Relaxed structures: Mg2Zn3O5

The amount of N in Mg2Zn3O5 was varied, by putting it in place of one O atom (site 3 of 3) in cells of 20 and 10 atoms. In each cell the atoms and the lattice relaxed.

N substituting for O (site 3 of 3) in Mg2Zn3O5 (Imm2), 10% N, spin-polarized, relaxed in r2SCAN (VASP):
20
Lattice="3.2573 0 -4.5913 3.2559 0 4.5903 -1.6279 -7.9884 -2.2952" pbc="T T T"
Mg 3.254 -1.592 -4.588
O -0.011 -6.368 -3.415
O 3.261 -6.375 -3.413
O 3.267 -3.189 -3.439
O 3.247 0 -3.426
Mg 1.625 -6.369 -2.373
Mg 4.882 -6.397 -2.292
Zn 1.632 -3.193 -2.315
O 1.634 -4.821 -1.162
O 4.895 -4.799 -1.144
O 1.617 -1.62 -1.12
O 4.889 -1.613 -1.118
Mg 3.253 -1.619 -0.078
Zn 0.016 -4.795 -0.008
Zn 3.26 -4.796 -0.02
O 3.262 -3.167 1.133
N 3.246 0 1.225
Zn 1.644 -3.193 2.287
Zn 1.632 0 2.299
Zn 4.859 0 2.299

N substituting for O (site 3 of 3) in Mg2Zn3O5 (Imm2), 10% N, spin-polarized, relaxed in PBEsol (VASP):
20
Lattice="3.2358 0 -4.5986 3.235 0 4.598 -1.6175 -8.02 -2.299" pbc="T T T"
Mg 3.236 -1.603 -4.589
O -0.01 -6.402 -3.435
O 3.246 -6.404 -3.432
O 3.239 -3.208 -3.442
O 3.235 0 -3.422
Mg 1.617 -6.391 -2.358
Mg 4.854 -6.417 -2.29
Zn 1.61 -3.199 -2.31
O 1.616 -4.816 -1.161
O 4.856 -4.812 -1.143
O 1.608 -1.618 -1.136
O 4.863 -1.616 -1.133
Mg 3.235 -1.629 -0.059
Zn 0.009 -4.815 0.001
Zn 3.228 -4.821 -0.011
O 3.233 -3.204 1.138
N 3.233 0 1.191
Zn 1.626 -3.205 2.3
Zn 1.661 0 2.299
Zn 4.808 0 2.294

N substituting for O (site 3 of 3) in Mg2Zn3O5 (Imm2), 20% N, spin-polarized, relaxed in r2SCAN (VASP):
10
Lattice="-3.1909 0 0 0 0 -4.7298 1.5955 -7.9594 -2.3649" pbc="T T T"
O -1.595 -4.78 -5.927
Mg 0 -1.627 -4.773
Zn 0 -4.784 -4.743
O 0 -3.179 -3.562
O 0 -6.336 -3.525
N 0 0 -3.481
Mg -1.595 -6.332 -2.408
Zn -1.595 -3.176 -2.378
Zn -1.595 0 -2.334
O -1.595 -1.623 -1.16

N substituting for O (site 3 of 3) in Mg2Zn3O5 (Imm2), 20% N, spin-polarized, relaxed in PBEsol (VASP):
10
Lattice="-3.1676 0 0 0 0 -4.7384 1.5838 -7.9769 -2.3692" pbc="T T T"
O -1.584 -4.775 -5.935
Mg 0 -1.63 -4.768
Zn 0 -4.799 -4.744
O 0 -3.201 -3.566
O 0 -6.354 -3.544
N 0 0 -3.498
Mg -1.584 -6.347 -2.399
Zn -1.584 -3.178 -2.375
Zn -1.584 0 -2.349
O -1.584 -1.623 -1.175
